Relaxed structures: Sr3PdGa3

One point defect at a time was put into Sr3PdGa3: Ga vacancy (next to 2 Ga); Sr vacancy (next to 5 Ga and 3 Pd); Pd vacancy. The perfect cell has 28 atoms. Its lattice was held, and the atoms relaxed.

A neutral Sr vacancy (next to 5 Ga and 3 Pd) in Sr3PdGa3 (P-1), 28-atom cell, relaxed in r2SCAN:
27
Lattice="5.9107 2.2169 -0.0072 0.0012 8.8646 -0.0011 0.8418 2.2144 14.7246" pbc="T T T"
Sr 4.277 6.675 1.149
Ga 0.867 2.178 1.18
Sr 4.312 2.197 1.152
Ga 0.866 6.676 1.196
Ga 5.28 4.528 3.439
Sr 1.907 4.353 3.526
Ga 5.384 8.827 3.467
Sr 1.777 9.011 3.7
Pd 0.703 6.663 5.673
Sr 4.164 6.657 5.675
Pd 0.508 2.351 5.753
Ga 1.437 4.519 6.742
Ga 0.386 8.888 6.698
Ga 5.141 4.39 7.964
Ga 5.333 8.837 7.956
Sr 2.641 2.104 8.606
Pd 6.025 6.591 8.942
Sr 2.617 6.666 9.007
Pd 5.992 11.062 9.174
Ga 1.598 4.358 11.148
Sr 5.08 4.406 11.261
Sr 5.115 8.83 11.285
Ga 1.621 8.877 11.269
Sr 2.589 6.62 13.612
Ga 6.068 6.607 13.592
Sr 2.63 11.091 13.571
Ga 6.102 11.101 13.593

A neutral Sr vacancy (next to 5 Ga and 3 Pd) in Sr3PdGa3 (P-1), 28-atom cell, relaxed in PBEsol:
27
Lattice="5.8148 2.1873 0.0005 0.0022 8.7433 -0.0022 0.8484 2.1823 14.6525" pbc="T T T"
Ga 0.858 2.111 1.193
Sr 4.226 2.157 1.162
Ga 0.906 6.634 1.206
Sr 4.253 6.609 1.223
Sr 1.869 4.331 3.51
Ga 5.202 4.346 3.526
Ga 5.36 8.901 3.53
Sr 1.882 8.977 3.802
Pd 0.823 6.588 5.707
Sr 4.208 6.624 5.657
Pd 0.532 2.396 5.827
Ga 5.928 10.972 6.547
Ga 1.713 4.459 6.731
Ga 4.758 4.285 7.862
Ga 5.298 8.675 7.941
Sr 2.494 10.684 8.554
Pd 5.948 6.378 8.777
Sr 2.595 6.61 8.958
Pd 5.832 10.911 9.083
Ga 1.559 4.261 11.008
Sr 4.961 4.329 11.151
Ga 1.588 8.746 11.188
Sr 5.054 8.692 11.221
Ga 5.991 6.477 13.526
Sr 2.632 10.923 13.463
Ga 6.022 10.973 13.532
Sr 2.571 6.531 13.551

A neutral Pd vacancy in Sr3PdGa3 (P-1), 28-atom cell, relaxed in r2SCAN:
27
Lattice="5.9107 2.2169 -0.0072 0.0012 8.8646 -0.0011 0.8418 2.2144 14.7246" pbc="T T T"
Ga 0.786 6.666 1.11
Sr 4.228 6.672 1.077
Ga 0.751 2.199 1.153
Sr 4.234 2.193 1.163
Sr 1.676 4.473 3.364
Ga 5.223 4.459 3.431
Sr 1.6 8.822 3.509
Ga 5.145 8.834 3.486
Sr 3.962 2.231 5.619
Pd 0.647 2.188 5.701
Sr 4.137 6.617 5.662
Pd 0.641 6.673 5.708
Ga 1.432 4.442 6.665
Ga 0.997 8.858 7.01
Ga 5.292 4.403 7.93
Ga 5.349 8.888 7.95
Pd 6.067 6.641 8.92
Sr 2.586 2.176 8.99
Sr 2.679 6.691 9.037
Ga 1.588 4.415 11.18
Sr 5.15 4.415 11.248
Sr 5.185 8.883 11.29
Ga 1.784 8.893 11.45
Sr 2.601 6.561 13.612
Ga 6.006 6.604 13.569
Ga 6.127 11.129 13.557
Sr 2.637 11.177 13.611

A neutral Pd vacancy in Sr3PdGa3 (P-1), 28-atom cell, relaxed in PBEsol:
27
Lattice="5.8148 2.1873 0.0005 0.0022 8.7433 -0.0022 0.8484 2.1823 14.6525" pbc="T T T"
Ga 0.734 2.171 1.147
Ga 0.763 6.572 1.113
Sr 4.143 6.574 1.079
Sr 4.142 2.171 1.173
Sr 1.664 4.407 3.373
Ga 5.127 4.403 3.432
Sr 1.591 8.708 3.489
Ga 5.065 8.709 3.461
Sr 3.919 10.929 5.606
Pd 0.647 2.16 5.661
Sr 4.065 6.546 5.654
Pd 0.652 6.577 5.657
Ga 1.437 4.38 6.669
Ga 1.065 8.734 6.952
Ga 5.183 4.34 7.889
Ga 5.264 8.778 7.913
Sr 2.554 2.144 8.941
Pd 5.971 6.548 8.918
Sr 2.654 6.596 9
Ga 1.576 4.34 11.133
Sr 5.061 4.334 11.181
Sr 5.116 8.773 11.223
Ga 1.78 8.781 11.371
Sr 2.585 6.477 13.534
Ga 5.932 6.502 13.502
Sr 2.632 11.016 13.546
Ga 6.039 10.988 13.505
